Relaxed structures: MnFe3

Films of MnFe3 with (010) faces were cut to different thicknesses. Each has the bulk's composition, and bare surfaces. Indices refer to the conventional cell of the ordered crystal (Cmmm). On the cubic axes of the simpler crystal in which Mn and Fe aren't told apart, (010) is of the type {110}. The in-plane lattice was held at the bulk's, and all atoms relaxed.

MnFe3 (Cmmm), spin-polarized, relaxed in PBEsol (GPAW):
{"group": "Cmmm", "cell": {"a": 2.777, "b": 3.944, "c": 7.96}, "sites": [["Fe", "2d", 0, 0, 0.5], ["Fe", "4l", 0, 0.5, 0.2483], ["Mn", "2a", 0, 0, 0]]}

The (010) surface of MnFe3 (Cmmm), 3.9 Å film, spin-polarized, relaxed in PBEsol (GPAW) (doubtful):
8
Lattice="7.9607 0 0 0 2.7775 0 0 0 14.9634" pbc="T T F"
Fe 1.991 0 6.474
Fe 5.97 0 6.474
Fe 3.98 1.389 6.509
Mn 0 1.389 6.647
Mn 0 0 8.316
Fe 3.98 0 8.455
Fe 1.991 1.389 8.489
Fe 5.97 1.389 8.489
